Tetragonal CrSeO6 from first principles

CrSeO6 was derived from WMoO6 (P4/mmm; itself made from WO3 by substitution) by replacing W by Cr, then replacing Mo by Se.

How was it computed?
We optimised the atoms and lattice with plane-wave r2SCAN in VASP, keeping the symmetry. For comparison we relaxed it with PBEsol (VASP) and the machine-learned potential CHGNet 0.3.0.

Computing times, on virtual CPUs of a shared Intel Xeon server
Method | k-points | One run
r2SCAN (VASP) | 10×10×5 | not given
r2SCAN (GPAW) | 10×10×5 | 3.7 min on 8 CPUs
PBEsol (VASP) | 10×10×5 | not given
LAK (VASP) | 10×10×5 | not given
CHGNet 0.3.0 | n/a | under 1 s on 1 CPU
One run is the wall time to compute the 8-atom cell from scratch, at fixed geometry with those k-points, plus any analysis of its bands, orbitals and charges, which differs between methods.

A machine-learned potential finds that this structure, once disturbed, distorts and gains at least 202 meV per atom. The properties listed below are for a state with no moment on Cr. The density of states is a broadened average over interpolated bands, and can be 20% or more from the value at the Fermi level itself.

What does the calculation predict?
Formation energy (eV/atom): r2SCAN gives −0.543, PBEsol gives −0.678
Volume per atom (Å³): r2SCAN gives 11.48, PBEsol gives 11.66, CHGNet 0.3.0 gives 12.25
Bulk modulus (GPa): CHGNet 0.3.0 gives 103
Density of states at E_F (states/eV per atom): r2SCAN gives 0.46, PBEsol gives 0.51

It has no band gap in r2SCAN, and the states at the Fermi level are mainly O p. The hybrid HSE06 in the program VASP has no result, as it failed a test of convergence.

What is known of its stability?
At 0 K, CHGNet 0.3.0 finds it unstable, with imaginary vibration at the zone centre (down to 322i cm⁻¹).

Where are the atoms?
data_CrSeO6
_symmetry_space_group_name_H-M 'P4/mmm'
_symmetry_Int_Tables_number 123
_cell_length_a 3.581
_cell_length_b 3.581
_cell_length_c 7.163
_cell_angle_alpha 90
_cell_angle_beta 90
_cell_angle_gamma 90
loop_
_atom_site_label
_atom_site_fract_x
_atom_site_fract_y
_atom_site_fract_z
O1 0 0.5 0
O2 0 0 0.2531
O3 0 0.5 0.5
Se1 0 0 0.5
Cr1 0 0 0